Relaxed structures: LaSc2O4

In LaSc2O4, one Sc atom in 8 was replaced by Mo, In or Lu. All runs used one cell of 28 atoms, in which the atoms and the lattice relaxed.

LaSc2O4 (I41/amd), relaxed in r2SCAN:
{"group": "I4_1/amd", "origin": 2, "cell": {"a": 6.564, "c": 9.294}, "sites": [["La", "4b", 0, 0.25, 0.375], ["O", "16h", 0, 0.0349, 0.7675], ["Sc", "8c", 0, 0, 0]]}

LaSc2O4 (I41/amd), relaxed in PBEsol:
{"group": "I4_1/amd", "origin": 2, "cell": {"a": 6.522, "c": 9.231}, "sites": [["La", "4b", 0, 0.25, 0.375], ["O", "16h", 0, 0.0347, 0.7674], ["Sc", "8c", 0, 0, 0]]}

LaSc2O4 (I41/amd), relaxed in HISS:
{"group": "I4_1/amd", "origin": 2, "cell": {"a": 6.547, "c": 9.274}, "sites": [["La", "4b", 0, 0.25, 0.375], ["O", "16h", 0, 0.0355, 0.7679], ["Sc", "8c", 0, 0, 0]]}

LaSc2O4 (I41/amd), relaxed in HSE06:
{"group": "I4_1/amd", "origin": 2, "cell": {"a": 6.553, "c": 9.285}, "sites": [["La", "4b", 0, 0.25, 0.375], ["O", "16h", 0, 0.0348, 0.7676], ["Sc", "8c", 0, 0, 0]]}

Mo substituting for Sc in LaSc2O4 (I41/amd), 1 in 8, spin-polarized, relaxed in r2SCAN:
28
Lattice="4.6237 0.0794 4.6237 4.635 0 -4.635 0.078 9.3124 0.078" pbc="T T T"
O 3.652 1.046 -3.611
Sc 3.755 8.194 -3.39
O 3.354 7.903 -1.284
O 6.021 1.52 -1.181
Sc 3.467 5.833 -1.171
Sc 5.857 3.595 -1.149
O 1.027 1.046 -0.985
O 3.678 3.682 -0.959
O 5.626 5.752 -0.981
Sc 1.248 8.194 -0.882
La 4.571 0.052 -0.066
La 0.082 4.808 0.079
O 0.743 7.012 0.741
O 5.642 3.752 1.004
O 3.657 5.752 0.988
Mo 1.233 0.995 1.231
Sc 3.488 3.595 1.219
Sc 5.797 5.98 1.16
O 5.963 8.076 1.325
O 3.457 1.52 1.383
O 1.441 3.63 1.439
O 7.817 5.921 1.373
La 6.958 2.437 2.32
La 2.333 7.194 2.33
O 6.01 5.921 3.179
O 3.358 3.452 3.355
Sc 3.502 1.266 3.499
O 3.714 8.515 3.712

Mo substituting for Sc in LaSc2O4 (I41/amd), 1 in 8, spin-polarized, relaxed in PBEsol:
28
Lattice="4.5842 0.0614 4.5842 4.6098 0 -4.6098 0.0599 9.2359 0.0599" pbc="T T T"
O 3.661 1.023 -3.579
Sc 3.693 8.112 -3.384
O 3.326 7.843 -1.287
O 5.956 1.49 -1.193
Sc 5.804 3.553 -1.165
Sc 3.438 5.779 -1.175
O 1.033 1.023 -0.952
O 3.636 3.648 -0.976
O 5.58 5.707 -0.993
Sc 1.229 8.112 -0.919
La 4.541 0.045 -0.071
La 0.064 4.772 0.061
O 0.73 6.981 0.727
O 5.598 3.708 0.986
O 3.619 5.707 0.968
Sc 5.742 5.914 1.13
Mo 1.232 1.021 1.229
Sc 3.447 3.553 1.192
O 3.419 1.49 1.343
O 7.757 5.878 1.338
O 5.921 8.01 1.309
O 1.406 3.584 1.403
La 6.9 2.373 2.288
La 2.307 7.128 2.304
O 5.951 5.878 3.145
O 3.319 3.406 3.316
Sc 3.456 1.231 3.453
O 3.675 8.414 3.672

Mo substituting for Sc in LaSc2O4 (I41/amd), 1 in 8, spin-polarized, relaxed in HISS:
28
Lattice="4.6091 0.0749 4.6091 4.6161 0 -4.6161 0.0733 9.3009 0.0733" pbc="T T T"
O 3.612 1.027 -3.59
Sc 3.729 8.18 -3.375
O 3.329 7.882 -1.29
Sc 3.445 5.817 -1.174
O 6.012 1.543 -1.122
Sc 5.835 3.589 -1.141
O 1.028 1.027 -1.007
O 3.653 3.674 -0.966
O 5.591 5.742 -0.992
Sc 1.244 8.18 -0.89
La 4.552 0.04 -0.067
La 0.095 4.807 0.092
O 0.726 7.003 0.723
O 5.616 3.769 0.997
O 3.627 5.742 0.972
Sc 5.766 5.961 1.147
Sc 3.478 3.589 1.216
Mo 1.254 1.005 1.251
O 5.938 8.058 1.319
O 3.497 1.543 1.393
O 1.429 3.569 1.426
O 7.777 5.907 1.361
La 6.914 2.431 2.295
La 2.319 7.209 2.316
O 5.98 5.907 3.158
O 3.352 3.463 3.35
Sc 3.499 1.267 3.496
O 3.714 8.507 3.712

Mo substituting for Sc in LaSc2O4 (I41/amd), 1 in 8, spin-polarized, relaxed in HSE06:
28
Lattice="4.6136 0.0739 4.6136 4.6231 0 -4.6231 0.0722 9.3132 0.0722" pbc="T T T"
O 3.628 1.042 -3.6
Sc 3.752 8.205 -3.383
O 3.336 7.902 -1.29
O 6.004 1.529 -1.158
Sc 3.453 5.83 -1.173
Sc 5.843 3.591 -1.147
O 1.026 1.042 -0.998
O 3.661 3.68 -0.965
O 5.61 5.749 -0.986
Sc 1.243 8.205 -0.874
La 4.56 0.042 -0.066
La 0.086 4.814 0.083
O 0.735 7.016 0.732
O 5.627 3.75 1.001
O 3.64 5.749 0.984
Mo 1.236 0.99 1.233
Sc 3.479 3.591 1.217
Sc 5.781 5.976 1.155
O 5.934 8.067 1.308
O 3.468 1.529 1.378
O 1.43 3.608 1.427
O 7.795 5.906 1.368
La 6.934 2.436 2.308
La 2.323 7.2 2.32
O 5.994 5.906 3.169
O 3.353 3.457 3.35
Sc 3.49 1.259 3.487
O 3.707 8.513 3.704

In substituting for Sc in LaSc2O4 (I41/amd), 1 in 8, relaxed in r2SCAN:
{"group": "P2/m", "cell": {"a": 6.755, "b": 6.581, "c": 9.263, "beta": 93.39}, "sites": [["In", "1c", 0, 0, 0.5], ["La", "2m", 0.2242, 0, 0.8791], ["La", "2n", 0.2483, 0.5, 0.6209], ["O", "2m", 0.1115, 0, 0.1491], ["O", "2m", 0.4833, 0, 0.2655], ["O", "2n", 0.0491, 0.5, 0.2273], ["O", "2n", 0.4759, 0.5, 0.2247], ["O", "4o", 0.2571, 0.3027, 0.0008], ["O", "4o", 0.295, 0.2463, 0.4572], ["Sc", "1b", 0, 0.5, 0], ["Sc", "1e", 0.5, 0.5, 0], ["Sc", "1g", 0.5, 0, 0.5], ["Sc", "4o", 0.2649, 0.2459, 0.2377]]}

In substituting for Sc in LaSc2O4 (I41/amd), 1 in 8, relaxed in PBEsol:
{"group": "P2/m", "cell": {"a": 6.706, "b": 6.555, "c": 9.18, "beta": 93.02}, "sites": [["In", "1c", 0, 0, 0.5], ["La", "2m", 0.2249, 0, 0.88], ["La", "2n", 0.2482, 0.5, 0.6224], ["O", "2m", 0.1107, 0, 0.1483], ["O", "2m", 0.4829, 0, 0.2649], ["O", "2n", 0.0477, 0.5, 0.2287], ["O", "2n", 0.4741, 0.5, 0.2253], ["O", "4o", 0.2564, 0.3028, 0.0006], ["O", "4o", 0.2946, 0.2462, 0.4589], ["Sc", "1b", 0, 0.5, 0], ["Sc", "1e", 0.5, 0.5, 0], ["Sc", "1g", 0.5, 0, 0.5], ["Sc", "4o", 0.2638, 0.246, 0.2384]]}

In substituting for Sc in LaSc2O4 (I41/amd), 1 in 8, relaxed in HISS:
{"group": "P2/m", "cell": {"a": 6.745, "b": 6.562, "c": 9.225, "beta": 93.38}, "sites": [["In", "1c", 0, 0, 0.5], ["La", "2m", 0.2226, 0, 0.8792], ["La", "2n", 0.2495, 0.5, 0.6201], ["O", "2m", 0.1128, 0, 0.1485], ["O", "2m", 0.4835, 0, 0.2648], ["O", "2n", 0.049, 0.5, 0.2271], ["O", "2n", 0.4758, 0.5, 0.2246], ["O", "4o", 0.2575, 0.3031, 0.0011], ["O", "4o", 0.2959, 0.2464, 0.4566], ["Sc", "1b", 0, 0.5, 0], ["Sc", "1e", 0.5, 0.5, 0], ["Sc", "1g", 0.5, 0, 0.5], ["Sc", "4o", 0.2656, 0.2458, 0.237]]}

In substituting for Sc in LaSc2O4 (I41/amd), 1 in 8, relaxed in HSE06:
{"group": "P2/m", "cell": {"a": 6.749, "b": 6.573, "c": 9.243, "beta": 93.3}, "sites": [["In", "1c", 0, 0, 0.5], ["La", "2m", 0.2231, 0, 0.8795], ["La", "2n", 0.2498, 0.5, 0.6206], ["O", "2m", 0.1118, 0, 0.1488], ["O", "2m", 0.4833, 0, 0.265], ["O", "2n", 0.0483, 0.5, 0.2272], ["O", "2n", 0.476, 0.5, 0.2247], ["O", "4o", 0.2574, 0.3025, 0.0009], ["O", "4o", 0.2957, 0.2471, 0.457], ["Sc", "1b", 0, 0.5, 0], ["Sc", "1e", 0.5, 0.5, 0], ["Sc", "1g", 0.5, 0, 0.5], ["Sc", "4o", 0.2648, 0.2456, 0.2376]]}

Lu substituting for Sc in LaSc2O4 (I41/amd), 1 in 8, relaxed in r2SCAN:
{"group": "P2/m", "cell": {"a": 6.607, "b": 6.58, "c": 9.332, "beta": 90.31}, "sites": [["La", "2m", 0.251, 0, 0.8755], ["La", "2n", 0.2491, 0.5, 0.6272], ["Lu", "1c", 0, 0, 0.5], ["O", "2m", 0.0411, 0, 0.2592], ["O", "2m", 0.4661, 0, 0.2656], ["O", "2n", 0.0365, 0.5, 0.2311], ["O", "2n", 0.4671, 0.5, 0.2296], ["O", "4o", 0.2503, 0.2876, 0.0151], ["O", "4o", 0.257, 0.2218, 0.4778], ["Sc", "1b", 0, 0.5, 0], ["Sc", "1e", 0.5, 0.5, 0], ["Sc", "1g", 0.5, 0, 0.5], ["Sc", "4o", 0.2536, 0.2503, 0.2461]]}

Lu substituting for Sc in LaSc2O4 (I41/amd), 1 in 8, relaxed in PBEsol:
{"group": "P2/m", "cell": {"a": 6.568, "b": 6.538, "c": 9.267, "beta": 90.28}, "sites": [["La", "2m", 0.25, 0, 0.875], ["La", "2n", 0.2489, 0.5, 0.6271], ["Lu", "1c", 0, 0, 0.5], ["O", "2m", 0.0422, 0, 0.2584], ["O", "2m", 0.4665, 0, 0.2649], ["O", "2n", 0.0365, 0.5, 0.231], ["O", "2n", 0.4678, 0.5, 0.2295], ["O", "4o", 0.2511, 0.2873, 0.0147], ["O", "4o", 0.2579, 0.2224, 0.4775], ["Sc", "1b", 0, 0.5, 0], ["Sc", "1e", 0.5, 0.5, 0], ["Sc", "1g", 0.5, 0, 0.5], ["Sc", "4o", 0.2536, 0.2504, 0.2464]]}

Lu substituting for Sc in LaSc2O4 (I41/amd), 1 in 8, relaxed in HSE06 (doubtful: the cells may differ in a second way, such as a distortion that only some of them made, so their differences needn't come from the stated change):
{"group": "P2/m", "cell": {"a": 6.579, "b": 6.496, "c": 9.505, "beta": 90.28}, "sites": [["La", "2m", 0.2499, 0, 0.8649], ["La", "2n", 0.2511, 0.5, 0.6296], ["Lu", "1c", 0, 0, 0.5], ["O", "2m", 0.0509, 0, 0.25], ["O", "2m", 0.4535, 0, 0.2515], ["O", "2n", 0.0308, 0.5, 0.2227], ["O", "2n", 0.4718, 0.5, 0.221], ["O", "4o", 0.25, 0.2886, 0.0118], ["O", "4o", 0.2581, 0.2396, 0.458], ["Sc", "1b", 0, 0.5, 0], ["Sc", "1e", 0.5, 0.5, 0], ["Sc", "1g", 0.5, 0, 0.5], ["Sc", "4o", 0.2527, 0.2483, 0.242]]}
